Orthorhombic K3NaCl4 from first principles

The starting structure is a calculated one from the Alexandria database (agm006023894).

How was it computed?
r2SCAN: meta-GGA DFT (our DFT code), gave the structure
G0W0@HSE06: many-body GW (VASP), at the r2SCAN geometry
PBEsol: plane-wave DFT (our DFT code), relaxed for itself

Computing times, on virtual CPUs of a shared AMD EPYC server
Method | k-points | One run
r2SCAN (our DFT code) | 4×4×6 | 34 s on 1 CPU
PBEsol (our DFT code) | 4×4×6 | 20 s on 1 CPU
mTASK (VASP) | 4×4×6 | not given
r2SCAN+D4 (our DFT code) | 4×4×6 | 19 s on 1 CPU
HSE06 (VASP) | 2×2×4 | not given
DD-PBE0 (our DFT code) | 2×2×4 | 35 s on 1 CPU
G0W0@HSE06 (VASP) | 2×2×3 | not given
evGW0@r2SCAN (VASP) | 2×2×3 | not given
G0W0+BSE (VASP) | 3×3×5 | not given
One run is the wall time to compute the 8-atom cell from scratch, at fixed geometry with those k-points, plus any analysis of its bands, orbitals and charges, which differs between methods. One run of DD-PBE0 (our DFT code) leaves out the run for its permittivity. The time of a method with +BSE in its name includes its semilocal bands and screening, but not the run whose gap it borrows.

The G0W0@HSE06 gap is rough, as its basis and k-mesh aren't fully converged.

Where are the atoms?
The crystal is orthorhombic (Cmmm). Its primitive cell in extended XYZ format, in Å:
8
Lattice="4.3493 -6.1342 0 4.3493 6.1342 0 0 0 4.334" pbc="T T T"
Na 4.349 0 0
Cl 2.326 0 2.167
Cl 6.373 0 2.167
Cl 4.349 -2.942 0
Cl 4.349 2.942 0
K 0 0 0
K 2.175 3.067 2.167
K 2.175 -3.067 2.167

K has 6 Cl at 3.07 to 3.19 Å; Na has 6 Cl at 2.94 to 2.96 Å.

What does the calculation predict?
Property | Method and value
Band gap (eV) | r2SCAN gives 5.72, G0W0@HSE06 gives 8.44, PBEsol gives 4.96
Formation energy (eV/atom) | r2SCAN gives −2.181, PBEsol gives −1.945
Volume per atom (Å³) | r2SCAN gives 28.91, PBEsol gives 28.34
Mean static permittivity | r2SCAN gives 5.7, PBEsol gives 6.3
Bulk modulus (GPa) | PBEsol gives 20
Harmonic-mean electron mass (m_e) | r2SCAN gives 0.443, PBEsol gives 0.429

In r2SCAN the gap is direct; the valence edge is mainly Cl p; the conduction edge is mainly K s and Cl s. The self-consistent evGW0@r2SCAN in the program VASP gives a band gap of 8.45 eV. Excitons were added by the Bethe-Salpeter equation (G0W0+BSE, in VASP), on PBEsol bands moved rigidly to the gap of G0W0@HSE06. The equation's k-mesh and limited bands can put its refractive index 5% off, or 10% near the absorption edge. Too narrow a borrowed gap puts the excitons too low by as much, and an index too high. In G0W0+BSE, the mean refractive index at 589 nm is 1.59.

What is known of its stability?
At 0 K, r2SCAN finds no imaginary vibration at the zone centre.